Computed properties of HfZrW2Si2 (Amm2)

HfZrW2Si2 was derived from HfTiW2Si2 (Amm2; itself made from TiSi2 by substitution) by replacing Ti by Zr.

We optimised the atoms and lattice with plane-wave r2SCAN, keeping the symmetry. For comparison we relaxed it with the hybrid HSE06, PBEsol and the machine-learned potential MACE-MPA-0.

Computing times, on virtual CPUs of a shared Intel Xeon server
Method | k-points | One run
r2SCAN | 9×12×9 | 2.7 min on 1 CPU
PBEsol | 9×12×9 | 2.2 min on 1 CPU
HSE06 | 7×10×7 | 2.1 min on 6 CPUs
MACE-MPA-0 | n/a | under 1 s on 1 CPU
One run is the wall time to compute the 6-atom cell from scratch, at fixed geometry with those k-points, plus any analysis of its bands, orbitals and charges, which differs between methods.

A machine-learned potential finds that this structure, once disturbed, distorts and gains at least 132 meV per atom. HSE06 tends to make a metal's bands too wide and its moments too large, so a GGA is often nearer to measurement. The density of states is a broadened average over interpolated bands, and can be 20% or more from the value at the Fermi level itself.

{"space_group": "Amm2 (No. 38)", "abc_angstrom": [3.444, 4.682, 12.513], "angles": [90, 90, 90], "sites": [["Si", "2b", 0.5, 0, 0.2594], ["Si", "2a", 0, 0, 0.7397], ["Zr", "2b", 0.5, 0, 0.9035], ["Hf", "2a", 0, 0, 0.0959], ["W", "2b", 0.5, 0, 0.5939], ["W", "2a", 0, 0, 0.4075]]}

Property | Method and value
Formation energy (eV/atom) | r2SCAN gives −0.101, HSE06 gives −0.109, PBEsol gives −0.172, MACE-MPA-0 gives −0.171
Volume per atom (Å³) | r2SCAN gives 16.82, HSE06 gives 16.75, PBEsol gives 16.51, MACE-MPA-0 gives 16.59
Density of states at E_F (states/eV per atom) | r2SCAN gives 0.46, HSE06 gives 0.33, PBEsol gives 0.55

It has no band gap in r2SCAN, and the states at the Fermi level are mainly W d, Zr d and Hf d. It has none in HSE06 either.

At 0 K, MACE-MPA-0 finds it unstable against strain.